Computed properties of SrZnSn (P63/mmc)

The starting structure is Materials Project mp-1019279.

The geometry is from r2SCAN (VASP, 450 eV cutoff) under symmetry constraints. Values from PBEsol (VASP) and the machine-learned potential PET-OMat-S follow a separate relaxation.

Computing times, on virtual CPUs of a shared Intel Xeon server
Method | k-points | One run
r2SCAN (VASP) | 10×10×4 | not given
r2SCAN (GPAW) | 10×10×4 | 2.1 min on 8 CPUs
PBEsol (VASP) | 10×10×4 | not given
r2SCAN+D3(BJ) (VASP) | 10×10×4 | not given
PET-OMat-S | n/a | under 1 s on 1 CPU
One run is the wall time to compute the 6-atom cell from scratch, at fixed geometry with those k-points, plus any analysis of its bands, orbitals and charges, which differs between methods.

The density of states is a broadened average over interpolated bands, and can be 20% or more from the value at the Fermi level itself.

data_SrZnSn
_symmetry_space_group_name_H-M 'P63/mmc'
_symmetry_Int_Tables_number 194
_cell_length_a 4.61
_cell_length_b 4.61
_cell_length_c 9.207
_cell_angle_alpha 90
_cell_angle_beta 90
_cell_angle_gamma 120
loop_
_atom_site_label
_atom_site_fract_x
_atom_site_fract_y
_atom_site_fract_z
Zn1 0.3333 0.6667 0.25
Sr1 0 0 0
Sn1 0.6667 0.3333 0.25

Property | r2SCAN | PBEsol | PET-OMat-S
Formation energy (eV/atom) | −0.622 | −0.544 | −0.522
Volume per atom (Å³) | 28.24 | 27.17 | 28.47
Bulk modulus (GPa) | n/a | n/a | 35
Density of states at E_F (states/eV per atom) | 0.21 | 0.25 | n/a
Highest phonon at Γ (cm⁻¹) | n/a | n/a | 178

It has no band gap in r2SCAN, and the states at the Fermi level are mainly Zn p and Sr d.

At 0 K, local-orbital AM05 in the program SIESTA finds no imaginary vibration at the zone centre.